Relaxed structures: Ga2AlAs3

One point defect at a time was put into Ga2AlAs3: As vacancy (site 3 of 3); Al interstitial. The perfect cell has 24 atoms. Its lattice was held, and the atoms relaxed.

Ga2AlAs3 (P-4m2), relaxed in PBEsol (VASP):
{"group": "P-4m2", "cell": {"a": 4.011, "c": 16.981}, "sites": [["Al", "2e", 0, 0, 0.1668], ["As", "2g", 0, 0.5, 0.2503], ["As", "2g", 0, 0.5, 0.5831], ["As", "2g", 0, 0.5, 0.9166], ["Ga", "1b", 0.5, 0.5, 0], ["Ga", "1d", 0, 0, 0.5], ["Ga", "2f", 0.5, 0.5, 0.3337]]}

A neutral As vacancy (site 3 of 3) in Ga2AlAs3 (P-4m2), 24-atom cell, spin-polarized, relaxed in PBEsol (VASP):
23
Lattice="0 5.673 0 0 0 -5.673 -16.9809 2.8365 2.8365" pbc="T T T"
Ga -0.067 5.647 -5.653
As -4.45 1.156 -4.299
As -1.505 4.194 -4.201
Ga -8.261 5.82 -3.148
Ga -11.248 2.93 -2.936
Al -14.114 5.705 -2.898
Ga -0.021 2.812 -2.819
Al -2.96 5.579 -2.744
Ga -5.241 2.406 -2.413
As -9.74 4.42 -1.665
As -15.574 4.272 -1.461
As -12.683 7.179 -1.512
As -1.498 1.393 -1.399
As -7.072 1.31 -1.317
As -4.45 4.293 -1.163
Ga -8.261 3.141 -0.154
Ga -11.151 5.82 -0.153
Al -14.114 2.892 -0.038
Al -2.96 2.737 0.088
Ga -6.471 5.235 0.431
As -9.74 1.659 1.247
As -12.637 4.373 1.294
As -15.574 7.127 1.395

A neutral Al interstitial in Ga2AlAs3 (P-4m2), 24-atom cell, spin-polarized, relaxed in PBEsol (VASP):
25
Lattice="0 5.673 0 0 0 -5.673 -16.9809 2.8365 2.8365" pbc="T T T"
As -4.31 1.523 -4.297
As -7.105 4.354 -4.267
As -1.459 4.298 -4.187
Al -0.915 1.946 -3.785
Ga -5.736 2.905 -2.87
Al -2.917 5.759 -2.871
Ga -11.277 2.944 -2.82
Ga -8.496 5.77 -2.844
Al -14.08 5.9 -2.839
As -15.498 4.279 -1.54
As -4.339 4.34 -1.476
As -7.111 1.51 -1.425
As -9.876 4.356 -1.415
As -12.66 7.213 -1.362
As -1.493 1.419 -1.327
Ga -8.493 2.933 -0.002
Al -2.911 3.003 -0.022
Ga -11.258 5.761 0.019
Ga -5.714 5.76 -0.023
Al -14.092 2.938 0.055
Ga -15.889 4.64 1.091
As -15.589 7.115 1.287
As -9.885 7.2 1.426
As -12.675 4.387 1.457
Ga -16.974 8.367 2.836
